Crystal record: Al3B3As4P2 (Amm2)

Al3B3As4P2 was built from Al3B3N4P2 (Amm2; itself made from BN by substitution) by replacing N by As.

How was it computed?
We optimised the atoms and lattice with plane-wave PBE+D3(BJ) in VASP, keeping the symmetry. We then ran the hybrid HSE06@PBE (GPAW) on the result. For comparison we relaxed it with the machine-learned potential PET-OMat-S+D3(BJ).

Computing times, on virtual CPUs of a shared server
Method | k-points | One run
PBE+D3(BJ) (VASP) | 9×9×4 | not given
HSE06@PBE (GPAW) | 4×4×2 | 9.7 min on 4 CPUs
PET-OMat-S+D3(BJ) | n/a | under 1 s on 1 CPU
One run is the wall time to compute the 12-atom cell from scratch, at fixed geometry with those k-points, plus any analysis of its bands, orbitals and charges, which differs between methods.

A machine-learned potential finds that this structure, once disturbed, distorts and gains at least 319 meV per atom. The HSE06@PBE k-mesh misses a band edge, which was reached by a step of 0.52 eV along the PBE+D3(BJ) bands. The formation energy's elemental references include orthorhombic P.

Where are the atoms?
data_Al3B3As4P2
_symmetry_space_group_name_H-M 'Amm2'
_symmetry_Int_Tables_number 38
_cell_length_a 6.821
_cell_length_b 3.579
_cell_length_c 19.584
_cell_angle_alpha 90
_cell_angle_beta 90
_cell_angle_gamma 90
loop_
_atom_site_label
_atom_site_fract_x
_atom_site_fract_y
_atom_site_fract_z
B1 0 0 0.0074
B2 0 0 0.6628
B3 0.5 0 0.4382
As1 0 0 0.1117
As2 0.5 0 0.5357
As3 0 0 0.7656
As4 0.5 0 0.2182
Al1 0.5 0 0.104
Al2 0.5 0 0.7856
Al3 0 0 0.3424
P1 0 0 0.4631
P2 0.5 0 0.8985

What does the calculation predict?
Property | PBE+D3(BJ) | HSE06@PBE | PET-OMat-S+D3(BJ)
Band gap (eV) | 0.22 | 0.72 | n/a
Formation energy (eV/atom) | 0.406 | n/a | 0.421
Volume per atom (Å³) | 19.92 | n/a | 19.90

What is known of its stability?
At 0 K, PET-OMat-S+D3(BJ) finds it unstable, with imaginary vibration at the zone centre (down to 206i cm⁻¹). In PBE+D3(BJ) it is unstable against its elements.